Relaxed structures: OsO4

Hydrostatic pressure was applied to OsO4. The atoms and the lattice relaxed at each pressure.

OsO4 (I-42m), relaxed in rVV10 (our DFT code) (doubtful: two programs disagree under rVV10):
{"group": "I-42m", "cell": {"a": 4.414, "c": 8.02}, "sites": [["O", "8i", 0.2262, 0.2262, 0.123], ["Os", "2a", 0, 0, 0]]}

OsO4 (I-42m), relaxed in r2SCAN+D3(BJ) (our DFT code) (doubtful: two programs disagree under rVV10):
{"group": "I-42m", "cell": {"a": 4.4, "c": 8.025}, "sites": [["O", "8i", 0.2235, 0.2235, 0.8787], ["Os", "2a", 0, 0, 0]]}

OsO4 (I-42m), relaxed in LDA (Quantum ESPRESSO):
{"group": "I-42m", "cell": {"a": 4.266, "c": 7.779}, "sites": [["O", "8i", 0.2311, 0.2311, 0.3747], ["Os", "2b", 0, 0, 0.5]]}

OsO4 (I-42m), relaxed in SCAN+rVV10 (VASP):
{"group": "I-42m", "cell": {"a": 4.32, "c": 7.982}, "sites": [["O", "8i", 0.2291, 0.2291, 0.1227], ["Os", "2a", 0, 0, 0]]}

OsO4 (I-42m), relaxed in r2SCAN+rVV10+SOC (our DFT code):
{"group": "I-42m", "cell": {"a": 4.339, "c": 7.979}, "sites": [["O", "8i", 0.2267, 0.2267, 0.378], ["Os", "2b", 0, 0, 0.5]]}

OsO4 (I-42m), at 2 GPa, relaxed in rVV10 (our DFT code):
{"group": "I-42m", "cell": {"a": 4.248, "c": 7.875}, "sites": [["O", "8i", 0.235, 0.235, 0.875], ["Os", "2a", 0, 0, 0]]}

OsO4 (I-42m), at 2 GPa, relaxed in LDA (Quantum ESPRESSO):
{"group": "I-42m", "cell": {"a": 4.124, "c": 7.675}, "sites": [["O", "8i", 0.2391, 0.2391, 0.3733], ["Os", "2b", 0, 0, 0.5]]}

OsO4 (I-42m), at 2 GPa, relaxed in SCAN+rVV10 (VASP):
{"group": "I-42m", "cell": {"a": 4.18, "c": 7.827}, "sites": [["O", "8i", 0.2367, 0.2367, 0.1248], ["Os", "2a", 0, 0, 0]]}

OsO4 (I-42m), at 2 GPa, relaxed in r2SCAN+rVV10+SOC (our DFT code):
{"group": "I-42m", "cell": {"a": 4.189, "c": 7.826}, "sites": [["O", "8i", 0.2348, 0.2348, 0.8759], ["Os", "2a", 0, 0, 0]]}

OsO4 (I-42m), at 4 GPa, relaxed in rVV10 (our DFT code):
{"group": "I-42m", "cell": {"a": 4.152, "c": 7.778}, "sites": [["O", "8i", 0.2403, 0.2403, 0.8737], ["Os", "2a", 0, 0, 0]]}

OsO4 (I-42m), at 4 GPa, relaxed in LDA (Quantum ESPRESSO):
{"group": "I-42m", "cell": {"a": 4.04, "c": 7.596}, "sites": [["O", "8i", 0.244, 0.244, 0.1279], ["Os", "2a", 0, 0, 0]]}

OsO4 (I-42m), at 4 GPa, relaxed in SCAN+rVV10 (VASP):
{"group": "I-42m", "cell": {"a": 4.095, "c": 7.727}, "sites": [["O", "8i", 0.2416, 0.2416, 0.8738], ["Os", "2a", 0, 0, 0]]}

OsO4 (I-42m), at 4 GPa, relaxed in r2SCAN+rVV10+SOC (our DFT code):
{"group": "I-42m", "cell": {"a": 4.101, "c": 7.723}, "sites": [["O", "8i", 0.2398, 0.2398, 0.3745], ["Os", "2b", 0, 0, 0.5]]}

OsO4 (I-42m), at 8 GPa, relaxed in HSE06+D3 (VASP) (doubtful: two programs disagree under rVV10):
{"group": "I-42m", "cell": {"a": 4.068, "c": 7.658}, "sites": [["O", "8i", 0.242, 0.242, 0.8735], ["Os", "2a", 0, 0, 0]]}

OsO4 (I-42m), at 8 GPa, relaxed in rVV10 (our DFT code) (doubtful: two programs disagree under rVV10):
{"group": "I-42m", "cell": {"a": 4.031, "c": 7.639}, "sites": [["O", "8i", 0.2473, 0.2473, 0.1282], ["Os", "2a", 0, 0, 0]]}

OsO4 (I-42m), at 8 GPa, relaxed in r2SCAN+D3(BJ) (our DFT code) (doubtful: two programs disagree under rVV10):
{"group": "I-42m", "cell": {"a": 4.002, "c": 7.594}, "sites": [["O", "8i", 0.2454, 0.2454, 0.3728], ["Os", "2b", 0, 0, 0.5]]}

OsO4 (I-42m), at 8 GPa, relaxed in LDA (Quantum ESPRESSO):
{"group": "I-42m", "cell": {"a": 3.932, "c": 7.473}, "sites": [["O", "8i", 0.2495, 0.2495, 0.6296], ["Os", "2a", 0, 0, 0]]}

OsO4 (I-42m), at 8 GPa, relaxed in SCAN+rVV10 (VASP):
{"group": "I-42m", "cell": {"a": 3.984, "c": 7.582}, "sites": [["O", "8i", 0.2482, 0.2482, 0.1283], ["Os", "2a", 0, 0, 0]]}

OsO4 (I-42m), at 8 GPa, relaxed in r2SCAN+rVV10+SOC (our DFT code):
{"group": "I-42m", "cell": {"a": 3.987, "c": 7.579}, "sites": [["O", "8i", 0.2465, 0.2465, 0.1275], ["Os", "2a", 0, 0, 0]]}
